Relaxed structures: Sn2BiTaO6

In Sn2BiTaO6, one Sn atom in 8 (site 2 of 2) was replaced by Al, Ga or Sb. All runs used one cell of 40 atoms, in which the atoms and the lattice relaxed.

Sn2BiTaO6 (R3), relaxed in r2SCAN+rVV10:
{"group": "R3", "cell": {"a": 5.546, "c": 19.883}, "sites": [["Bi", "3a", 0, 0, 0.3316], ["O", "9b", 0.0197, 0.3095, 0.7234], ["O", "9b", 0.0229, 0.6361, 0.2775], ["Sn", "3a", 0, 0, 0.1097], ["Sn", "3a", 0, 0, 0.8889], ["Ta", "3a", 0, 0, 0.667]]}

Sn2BiTaO6 (R3), relaxed in rVV10:
{"group": "R3", "cell": {"a": 5.676, "c": 19.321}, "sites": [["Bi", "3a", 0, 0, 0.6647], ["O", "9b", 0.0475, 0.6845, 0.0588], ["O", "9b", 0.0487, 0.3619, 0.9409], ["Sn", "3a", 0, 0, 0.1147], ["Sn", "3a", 0, 0, 0.8865], ["Ta", "3a", 0, 0, 0.3351]]}

Al substituting for Sn (site 2 of 2) in Sn2BiTaO6 (R3), 1 in 8, relaxed in r2SCAN+rVV10:
{"group": "R3", "cell": {"a": 10.985, "c": 19.118}, "sites": [["Al", "3a", 0, 0, 0.9768], ["Bi", "3a", 0, 0, 0.3597], ["Bi", "9b", 0.0069, 0.5017, 0.3118], ["O", "9b", 0.0024, 0.8578, 0.0446], ["O", "9b", 0.0029, 0.3435, 0.7162], ["O", "9b", 0.0181, 0.8623, 0.7261], ["O", "9b", 0.0289, 0.1693, 0.9391], ["O", "9b", 0.0456, 0.6898, 0.9306], ["O", "9b", 0.1223, 0.6826, 0.0645], ["O", "9b", 0.1654, 0.0091, 0.2889], ["O", "9b", 0.1706, 0.0499, 0.6082], ["Sn", "3a", 0, 0, 0.1267], ["Sn", "9b", 0.0304, 0.5136, 0.883], ["Sn", "9b", 0.18, 0.3646, 0.4457], ["Ta", "3a", 0, 0, 0.6634], ["Ta", "9b", 0.0031, 0.5031, 0.666]]}

Al substituting for Sn (site 2 of 2) in Sn2BiTaO6 (R3), 1 in 8, relaxed in rVV10:
{"group": "R3", "cell": {"a": 11.249, "c": 19.003}, "sites": [["Al", "3a", 0, 0, 0.9752], ["Bi", "3a", 0, 0, 0.3542], ["Bi", "9b", 0.004, 0.4995, 0.321], ["O", "9b", 0.0072, 0.8576, 0.7256], ["O", "9b", 0.0075, 0.8602, 0.0466], ["O", "9b", 0.0153, 0.3336, 0.054], ["O", "9b", 0.0273, 0.1684, 0.9381], ["O", "9b", 0.0346, 0.6855, 0.9318], ["O", "9b", 0.1321, 0.6865, 0.0648], ["O", "9b", 0.1626, 0.0318, 0.6045], ["O", "9b", 0.1737, 0.4928, 0.9488], ["Sn", "3a", 0, 0, 0.1304], ["Sn", "9b", 0.0175, 0.5092, 0.8786], ["Sn", "9b", 0.1768, 0.3576, 0.4492], ["Ta", "3a", 0, 0, 0.6614], ["Ta", "9b", 0.0015, 0.5023, 0.6632]]}

Ga substituting for Sn (site 2 of 2) in Sn2BiTaO6 (R3), 1 in 8, spin-polarized, relaxed in r2SCAN+rVV10:
{"group": "R3", "cell": {"a": 11.061, "c": 19.351}, "sites": [["Bi", "3a", 0, 0, 0.3576], ["Bi", "9b", 0.1645, 0.3351, 0.6524], ["Ga", "3a", 0, 0, 0.9049], ["O", "9b", 0.0041, 0.8323, 0.0559], ["O", "9b", 0.0103, 0.8575, 0.7184], ["O", "9b", 0.0142, 0.3342, 0.0538], ["O", "9b", 0.0339, 0.6771, 0.9406], ["O", "9b", 0.0418, 0.1783, 0.942], ["O", "9b", 0.1325, 0.6752, 0.067], ["O", "9b", 0.1647, 0.032, 0.6032], ["O", "9b", 0.1715, 0.0149, 0.2883], ["Sn", "3a", 0, 0, 0.11], ["Sn", "9b", 0.0296, 0.5111, 0.8875], ["Sn", "9b", 0.1811, 0.3644, 0.4439], ["Ta", "3a", 0, 0, 0.6554], ["Ta", "9b", 0.0004, 0.5068, 0.6712]]}

Ga substituting for Sn (site 2 of 2) in Sn2BiTaO6 (R3), 1 in 8, spin-polarized, relaxed in rVV10:
{"group": "R3", "cell": {"a": 11.329, "c": 19.088}, "sites": [["Bi", "3a", 0, 0, 0.3443], ["Bi", "9b", 0.1651, 0.3341, 0.663], ["Ga", "3a", 0, 0, 0.904], ["O", "9b", 0.0174, 0.8385, 0.0594], ["O", "9b", 0.0217, 0.3396, 0.0583], ["O", "9b", 0.0258, 0.6789, 0.9396], ["O", "9b", 0.0312, 0.1778, 0.94], ["O", "9b", 0.1484, 0.1458, 0.7228], ["O", "9b", 0.1487, 0.6802, 0.0636], ["O", "9b", 0.1551, 0.0145, 0.6036], ["O", "9b", 0.1658, 0.4819, 0.9444], ["Sn", "3a", 0, 0, 0.1143], ["Sn", "9b", 0.0097, 0.5038, 0.883], ["Sn", "9b", 0.173, 0.3475, 0.4481], ["Ta", "3a", 0, 0, 0.6599], ["Ta", "9b", 0.1633, 0.8294, 0.9999]]}

Sb substituting for Sn (site 2 of 2) in Sn2BiTaO6 (R3), 1 in 8, relaxed in r2SCAN+rVV10:
{"group": "R3", "cell": {"a": 11.054, "c": 19.683}, "sites": [["Bi", "3a", 0, 0, 0.322], ["Bi", "9b", 0, 0.5016, 0.3308], ["O", "9b", 0.0217, 0.3424, 0.0588], ["O", "9b", 0.0218, 0.8413, 0.0594], ["O", "9b", 0.0256, 0.6753, 0.9447], ["O", "9b", 0.0326, 0.1692, 0.9431], ["O", "9b", 0.1423, 0.4632, 0.9422], ["O", "9b", 0.1536, 0.0138, 0.6109], ["O", "9b", 0.1553, 0.1489, 0.7245], ["O", "9b", 0.1638, 0.6785, 0.0547], ["Sb", "3a", 0, 0, 0.889], ["Sn", "3a", 0, 0, 0.1127], ["Sn", "9b", 0.0035, 0.5015, 0.1116], ["Sn", "9b", 0.1688, 0.8305, 0.2197], ["Ta", "3a", 0, 0, 0.6683], ["Ta", "9b", 0.1672, 0.8326, 0.0022]]}

Sb substituting for Sn (site 2 of 2) in Sn2BiTaO6 (R3), 1 in 8, relaxed in rVV10:
{"group": "R3", "cell": {"a": 11.323, "c": 19.287}, "sites": [["Bi", "3a", 0, 0, 0.3265], ["Bi", "9b", 0.0001, 0.5017, 0.3361], ["O", "9b", 0.0216, 0.6804, 0.9416], ["O", "9b", 0.0254, 0.3438, 0.0597], ["O", "9b", 0.0255, 0.8422, 0.0616], ["O", "9b", 0.0266, 0.1703, 0.9414], ["O", "9b", 0.1502, 0.0065, 0.6083], ["O", "9b", 0.1503, 0.467, 0.9389], ["O", "9b", 0.153, 0.1439, 0.7265], ["O", "9b", 0.161, 0.6806, 0.056], ["Sb", "3a", 0, 0, 0.8869], ["Sn", "3a", 0, 0, 0.1157], ["Sn", "9b", 0.0022, 0.5001, 0.1149], ["Sn", "9b", 0.1687, 0.8301, 0.2171], ["Ta", "3a", 0, 0, 0.6657], ["Ta", "9b", 0.1666, 0.8322, 0.9997]]}
